Tetragonal SrCuGa from first principles

This crystal was modelled from SrRhGa (P4/nmm) by replacing Rh by Cu.

Method
PBEsol: plane-wave DFT, gave the structure
HSE06: hybrid DFT, relaxed for itself

Computing times, on virtual CPUs of a shared Intel Xeon server
Method | k-points | One run
PBEsol | 8×8×5 | 73 s on 1 CPU
r2SCAN | 8×8×5 | 74 s on 1 CPU
HSE06 | 7×7×4 | 92 s on 4 CPUs
HISS | 7×7×4 | 2 min on 4 CPUs
One run is the wall time to compute the 6-atom cell from scratch, at fixed geometry with those k-points, plus any analysis of its bands, orbitals and charges, which differs between methods.

The plasma energy is the unscreened one, from the bands' slopes on the Fermi surface, which was sampled on a fine grid of its own, and not on the k-mesh. It is not the plasmon's energy, which is shifted by transitions between bands. Among metals that have been measured, Drude fits to optical data mostly come within 10% of such values for simple and noble metals. They are up to about 40% lower for transition metals and their compounds, and lower still for strongly correlated ones. The mean over directions is a root mean square, and can be far from the value in any one direction: here the values in the basal plane and along c differ by a factor of up to 2.0. The product ρλ of resistivity and mean free path follows from the Fermi surface alone, which was sampled on a fine grid of its own, and not on the k-mesh. It assumes one mean free path λ for all electrons, and gives neither ρ nor λ by itself. The smaller it is, the less resistivity a thin film's or wire's surfaces add. As a guide to real films it is rough: among metals that have been measured, fits to resistivity against thickness match it for some, and are larger for most, at times tenfold. The mean over directions is a harmonic one, and can be far from the value in any one direction: here the values in the basal plane and along c differ by a factor of up to 4.6. HSE06 tends to make a metal's bands too wide and its moments too large, so a GGA is often nearer to measurement.

Structure
{"space_group": "P4/nmm (No. 129, origin choice 1)", "abc_angstrom": [4.369, 4.369, 7.143], "angles": [90, 90, 90], "sites": [["Ga", "2c", 0, 0.5, 0.169], ["Sr", "2c", 0.5, 0, 0.3208], ["Cu", "2a", 0, 0, 0]]}

Stability
At 0 K, PBEsol finds an imaginary vibration in a supercell of 108 atoms, which may only come from too few k-points.

Properties
Formation energy (eV/atom): PBEsol gives −0.282, HSE06 gives −0.280
Volume per atom (Å³): PBEsol gives 22.72, HSE06 gives 24.24
Drude plasma energy (mean over directions), in eV: PBEsol gives 4.15
Resistivity times mean free path, ρλ (mean over directions), in 10⁻¹⁶ Ω m²: PBEsol gives 14.3

It has no band gap in PBEsol. It has none in HSE06 or HISS either.